Crystal record: Fe2Ga2SiO8 (C2/m)

The starting structure is that of Ga4GeO8 (C2/m), with the Ga on one of its sites replaced by Fe, and Ge replaced by Si.

Method
VASP relaxed the atoms and the lattice in PBE+U, with PBE PAW potentials (O, Si, Fe_pv, Ga_d), a 520 eV cutoff, Gaussian smearing of 0.05 eV, U = 5.3 eV on Fe d and 4×4×3 k-points along the computed cell's own vectors. r2SCAN was run once at that geometry, with no U, from the same starting spins. The spins are collinear and spin–orbit coupling is left out, so no moment has an orbital part. An atom's moment is the part within a sphere round it, so the atoms' moments needn't add up to the cell's. In a test, such moments on V to Ni lay typically 0.2 to 0.4 μB from measured ordered moments. In a test, a search of spin orders like the one below ended with antiparallel spins for three in four known antiferromagnets, and with parallel ones for seven in eight ferromagnets.

Computing times, on virtual CPUs of a shared server
Method | k-points | Work | Runs | Total CPU time
PBE+U (VASP) | 4×4×3 | 1 cell of 26 atoms, relaxed | 10 | 6.5 h
r2SCAN (VASP) | 4×4×3 | 1 cell of 26 atoms, fixed geometry | 1 | 91 min
A total includes any relaxation, mostly from another method's geometry, and further runs for band edges, spin states, other properties or references, whose cells and meshes can differ.

The PBE+U formation energy is against the pure elements, each relaxed by the same method but with no U on Fe. It includes the fitted corrections of Wang et al. (2021) that the Materials Project uses: −0.687 eV for each O and −2.256 eV for each Fe. In a test on known compounds, such values lay typically 0.05 eV per atom from measured enthalpies, and over 0.18 in one case of ten. It doesn't show whether the crystal is stable against other compounds.

Structure
The crystal is monoclinic (C2/m). Its 26-atom cell in fractional coordinates:
a, b, c = 5.995, 6.478, 7.857 Å; α, β, γ = 82.27°, 101°, 103.38°
O 0.4438 0.4783 0.2969
O 0.0562 0.5217 0.7031
O 0.2239 0.8252 0.0705
O 0.2761 0.1748 0.9295
O 0.3228 0.8295 0.4617
O 0.4242 0.8984 0.7985
O 0.0758 0.1016 0.2015
O 0.1772 0.1705 0.5383
O 0.9438 0.4783 0.2969
O 0.5562 0.5217 0.7031
O 0.7239 0.8252 0.0705
O 0.7761 0.1748 0.9295
O 0.8228 0.8295 0.4617
O 0.9242 0.8984 0.7985
O 0.5758 0.1016 0.2015
O 0.6772 0.1705 0.5383
Si 0 0 0
Si 0.5 0 0
Fe 0.3784 0.1588 0.3549
Fe 0.1216 0.8412 0.6451
Fe 0.8784 0.1588 0.3549
Fe 0.6216 0.8412 0.6451
Ga 0.2319 0.6488 0.2786
Ga 0.2681 0.3512 0.7214
Ga 0.7319 0.6488 0.2786
Ga 0.7681 0.3512 0.7214

Spin moments in μB, in the same order of atoms:
PBE+U: 0.07 0.07 −0.02 −0.02 0.06 0.00 0.00 0.06 −0.07 −0.07 0.02 0.02 −0.06 0.00 0.00 −0.06 0.00 0.00 4.32 4.32 −4.32 −4.32 0.00 0.00 0.00 0.00
r2SCAN: 0.09 0.09 −0.02 −0.02 0.07 0.00 0.00 0.07 −0.09 −0.09 0.02 0.02 −0.07 0.00 0.00 −0.07 0.00 0.00 4.15 4.15 −4.15 −4.15 0.00 0.00 0.00 0.00

Results
Property | Method and value
Net spin moment of the 26-atom cell | PBE+U gives 0.00 μB, r2SCAN gives 0.00 μB
Formation energy | PBE+U gives −2.205 eV/atom
Volume | PBE+U gives 11.16 Å³ per atom

In PBE+U the state given has antiparallel spins that cancel, and a gap at the computed k-points. Its spins started with sizes of 5 μB on Fe. The cell was doubled to hold this order. The crystal was first relaxed from a start with parallel spins, and two other patterns of signs were then tried at that geometry. The lower lay 15 meV per atom of Fe below the first state, so it was relaxed in its turn and is the one given. The first had parallel spins, with a net moment of 20.00 μB for this cell. An order that wasn't tried may lie lower. The relaxation kept the symmetry of the atoms and their starting spins. Any distortions of under 0.02 Å were then averaged out.